Crystal record: BeHgSiGeAs4 (P2)

This crystal was derived from BeCdSi2As4 (I-4) by replacing Cd by Hg, then making a 2 + 2 superlattice of Si and Ge (001) planes.

How was it computed?
The geometry is from HSE06 (VASP, 500 eV cutoff) under symmetry constraints. Values from r2SCAN (VASP) and the machine-learned potential MACE-MPA-0 follow a separate relaxation.

Computing times, on virtual CPUs of a shared Intel Xeon server
Method | k-points | One run
HSE06 (VASP) | 3×3×2 | 10 min on 16 CPUs
r2SCAN (VASP) | 5×5×3 | 4.1 min on 4 CPUs
MACE-MPA-0 | n/a | under 1 s on 1 CPU
One run is the wall time to compute the 16-atom cell from scratch, at fixed geometry with those k-points, plus any analysis of its bands, orbitals and charges, which differs between methods. Semilocal runs correct the energies, forces and stresses of HSE06 (VASP) for a coarse k-mesh, and a single run's time leaves them out.

Spin-orbit coupling is left out of the properties listed below, though the crystal holds Hg. The HSE06 k-mesh is coarse, which can put its gap about 0.05 eV off.

Where are the atoms?
The crystal is monoclinic (P2). Its primitive cell in POSCAR format:
BeHgSiGeAs4
1.0
-0.0001 -5.6151 0
-5.6146 -0.0001 0
0 0 -11.0647
Be Ge Si As Hg
2 2 2 8 2
Direct
0 0 0.0027
0.5 0.5 0.4974
0.5 0.5 0.002
0.5 0 0.7482
0 0 0.4979
0 0.5 0.2519
0.7298 0.2439 0.6098
0.2203 0.7445 0.1195
0.2501 0.2245 0.8855
0.7611 0.7255 0.3851
0.2702 0.7561 0.6098
0.7797 0.2555 0.1195
0.7499 0.7755 0.8855
0.2389 0.2745 0.3851
0 0.5 0.748
0.5 0 0.2519

What does the calculation predict?
Property | HSE06 | r2SCAN | MACE-MPA-0
Band gap (eV) | 1.12 | 0.70 | n/a
Formation energy (eV/atom) | −0.135 | −0.111 | −0.045
Volume per atom (Å³) | 21.80 | 21.94 | 22.68
Bulk modulus (GPa) | n/a | n/a | 66
Harmonic-mean electron mass (m_e) | n/a | 0.239 | n/a

In HSE06 the gap is indirect; the valence edge is mainly As p. PBEsol in the program VASP disagrees on the band gap, giving 0.39 eV.

What is known of its stability?
At 0 K, MACE-MPA-0 finds no imaginary vibration in a supercell of 64 atoms.